Relaxed structures: HfTi3Al2C2

One point defect at a time was put into HfTi3Al2C2: Ti vacancy (site 1 of 3); C interstitial. The perfect cell has 32 atoms. Its lattice was held, and the atoms relaxed.

HfTi3Al2C2 (P3m1), relaxed in r2SCAN:
{"group": "P3m1", "cell": {"a": 3.114, "c": 13.871}, "sites": [["Al", "1a", 0, 0, 0.2473], ["Al", "1c", "2/3", "1/3", 0.758], ["C", "1b", "1/3", "2/3", 0.0022], ["C", "1b", "1/3", "2/3", 0.4907], ["Hf", "1a", 0, 0, 0.5856], ["Ti", "1a", 0, 0, 0.9211], ["Ti", "1c", "2/3", "1/3", 0.0839], ["Ti", "1c", "2/3", "1/3", 0.4112]]}

HfTi3Al2C2 (P3m1), relaxed in r2SCAN+SOC:
{"group": "P3m1", "cell": {"a": 3.113, "c": 13.868}, "sites": [["Al", "1a", 0, 0, 0.2473], ["Al", "1b", "1/3", "2/3", 0.7579], ["C", "1c", "2/3", "1/3", 0.0022], ["C", "1c", "2/3", "1/3", 0.4909], ["Hf", "1a", 0, 0, 0.5856], ["Ti", "1a", 0, 0, 0.921], ["Ti", "1b", "1/3", "2/3", 0.0839], ["Ti", "1b", "1/3", "2/3", 0.4113]]}

A neutral Ti vacancy (site 1 of 3) in HfTi3Al2C2 (P3m1), 32-atom cell, relaxed in r2SCAN:
{"group": "P3m1", "cell": {"a": 6.227, "c": 13.871}, "sites": [["Al", "1a", 0, 0, 0.2438], ["Al", "1c", "2/3", "1/3", 0.7525], ["Al", "3d", 0.0102, 0.5051, 0.2421], ["Al", "3d", 0.1667, 0.3333, 0.754], ["C", "1b", "1/3", "2/3", 0.5127], ["C", "1b", "1/3", "2/3", 0.9984], ["C", "3d", 0.3337, 0.1669, 0.9988], ["C", "3d", 0.3479, 0.1739, 0.5045], ["Hf", "1c", "2/3", "1/3", 0.4074], ["Hf", "3d", 0.1637, 0.3274, 0.4181], ["Ti", "1a", 0, 0, 0.9166], ["Ti", "1c", "2/3", "1/3", 0.0803], ["Ti", "3d", 0.1668, 0.3336, 0.0794], ["Ti", "3d", 0.5001, 0.0003, 0.9166], ["Ti", "3d", 0.5049, 0.0099, 0.5863]]}

A neutral Ti vacancy (site 1 of 3) in HfTi3Al2C2 (P3m1), 32-atom cell, relaxed in PBEsol:
{"group": "P3m1", "cell": {"a": 6.191, "c": 13.797}, "sites": [["Al", "1a", 0, 0, 0.7524], ["Al", "1b", "1/3", "2/3", 0.2435], ["Al", "3d", 0.3411, 0.1705, 0.2418], ["Al", "3d", 0.5001, 0.0001, 0.7541], ["C", "1c", "2/3", "1/3", 0.5127], ["C", "1c", "2/3", "1/3", 0.998], ["C", "3d", 0.1603, 0.3207, 0.5059], ["C", "3d", 0.1665, 0.333, 0.9984], ["Hf", "1a", 0, 0, 0.4083], ["Hf", "3d", 0.0054, 0.5027, 0.4181], ["Ti", "1a", 0, 0, 0.0795], ["Ti", "1b", "1/3", "2/3", 0.9165], ["Ti", "3d", 0.324, 0.162, 0.5865], ["Ti", "3d", 0.3328, 0.1664, 0.9164], ["Ti", "3d", 0.5001, 0.0002, 0.0788]]}

A neutral Ti vacancy (site 1 of 3) in HfTi3Al2C2 (P3m1), 32-atom cell, relaxed in r2SCAN+SOC:
{"group": "P3m1", "cell": {"a": 6.225, "c": 13.868}, "sites": [["Al", "1a", 0, 0, 0.7525], ["Al", "1b", "1/3", "2/3", 0.2439], ["Al", "3d", 0.0001, 0.5, 0.7539], ["Al", "3d", 0.3436, 0.1718, 0.2423], ["C", "1c", "2/3", "1/3", 0.5126], ["C", "1c", "2/3", "1/3", 0.9984], ["C", "3d", 0.1594, 0.3188, 0.5043], ["C", "3d", 0.1665, 0.3329, 0.9988], ["Hf", "1a", 0, 0, 0.4074], ["Hf", "3d", 0.0059, 0.503, 0.4181], ["Ti", "1a", 0, 0, 0.0804], ["Ti", "1b", "1/3", "2/3", 0.9167], ["Ti", "3d", 0.3235, 0.1617, 0.5862], ["Ti", "3d", 0.3331, 0.1665, 0.9166], ["Ti", "3d", 0.5001, 0.0002, 0.0795]]}

A neutral C interstitial in HfTi3Al2C2 (P3m1), 32-atom cell, relaxed in r2SCAN:
{"group": "P3m1", "cell": {"a": 6.227, "c": 13.871}, "sites": [["Al", "1b", "1/3", "2/3", 0.7542], ["Al", "1c", "2/3", "1/3", 0.2414], ["Al", "3d", 0.1703, 0.3405, 0.2409], ["Al", "3d", 0.3366, 0.1683, 0.7538], ["C", "1a", 0, 0, 0.3101], ["C", "1a", 0, 0, 0.5185], ["C", "1a", 0, 0, 0.9967], ["C", "3d", 0.0001, 0.5001, 0.9968], ["C", "3d", 0.0005, 0.5002, 0.5122], ["Hf", "1b", "1/3", "2/3", 0.4174], ["Hf", "3d", 0.329, 0.1645, 0.4138], ["Ti", "1b", "1/3", "2/3", 0.08], ["Ti", "1c", "2/3", "1/3", 0.5899], ["Ti", "1c", "2/3", "1/3", 0.915], ["Ti", "3d", 0.1669, 0.3337, 0.592], ["Ti", "3d", 0.1672, 0.3343, 0.9151], ["Ti", "3d", 0.3345, 0.1673, 0.0771]]}

A neutral C interstitial in HfTi3Al2C2 (P3m1), 32-atom cell, relaxed in PBEsol:
{"group": "P3m1", "cell": {"a": 6.191, "c": 13.797}, "sites": [["Al", "1b", "1/3", "2/3", 0.7542], ["Al", "1c", "2/3", "1/3", 0.2411], ["Al", "3d", 0.1697, 0.3394, 0.24], ["Al", "3d", 0.3361, 0.168, 0.7539], ["C", "1a", 0, 0, 0.3115], ["C", "1a", 0, 0, 0.5185], ["C", "1a", 0, 0, 0.9963], ["C", "3d", 0.0003, 0.5001, 0.9967], ["C", "3d", 0.0006, 0.5003, 0.5123], ["Hf", "1b", "1/3", "2/3", 0.4173], ["Hf", "3d", 0.3295, 0.1648, 0.4144], ["Ti", "1b", "1/3", "2/3", 0.0797], ["Ti", "1c", "2/3", "1/3", 0.5902], ["Ti", "1c", "2/3", "1/3", 0.9154], ["Ti", "3d", 0.167, 0.334, 0.5921], ["Ti", "3d", 0.1672, 0.3344, 0.9153], ["Ti", "3d", 0.334, 0.167, 0.0767]]}

A neutral C interstitial in HfTi3Al2C2 (P3m1), 32-atom cell, relaxed in r2SCAN+SOC:
{"group": "P3m1", "cell": {"a": 6.225, "c": 13.868}, "sites": [["Al", "1b", "1/3", "2/3", 0.7542], ["Al", "1c", "2/3", "1/3", 0.2415], ["Al", "3d", 0.1703, 0.3406, 0.241], ["Al", "3d", 0.3367, 0.1683, 0.7538], ["C", "1a", 0, 0, 0.3102], ["C", "1a", 0, 0, 0.5184], ["C", "1a", 0, 0, 0.9968], ["C", "3d", 0.0001, 0.5, 0.9968], ["C", "3d", 0.0005, 0.5003, 0.512], ["Hf", "1b", "1/3", "2/3", 0.4173], ["Hf", "3d", 0.329, 0.1645, 0.4138], ["Ti", "1b", "1/3", "2/3", 0.0801], ["Ti", "1c", "2/3", "1/3", 0.5898], ["Ti", "1c", "2/3", "1/3", 0.915], ["Ti", "3d", 0.1669, 0.3337, 0.5919], ["Ti", "3d", 0.1672, 0.3343, 0.9152], ["Ti", "3d", 0.3345, 0.1673, 0.0772]]}
